Relaxed structures: HfZr2O6

In HfZr2O6, every O atom was replaced by S or Se. Each began in the structure of HfZr2O6, and the atoms and the lattice relaxed within its symmetry.

HfZr2O6 (P-3m1), unstable to distortion according to a learned potential, relaxed in PBEsol (VASP):
{"group": "P-3m1", "cell": {"a": 3.572, "c": 8.75}, "sites": [["Hf", "1a", 0, 0, 0], ["O", "2c", 0, 0, 0.2474], ["O", "2d", "1/3", "2/3", 0.0813], ["O", "2d", "1/3", "2/3", 0.5839], ["Zr", "2d", "1/3", "2/3", 0.3319]]}

HfZr2Se6 (P-3m1), unstable to distortion according to a learned potential, relaxed in PBEsol (VASP):
{"group": "P-3m1", "cell": {"a": 4.332, "c": 12.533}, "sites": [["Hf", "1a", 0, 0, 0], ["Se", "2c", 0, 0, 0.2381], ["Se", "2d", "1/3", "2/3", 0.0915], ["Se", "2d", "1/3", "2/3", 0.5726], ["Zr", "2d", "1/3", "2/3", 0.3332]]}
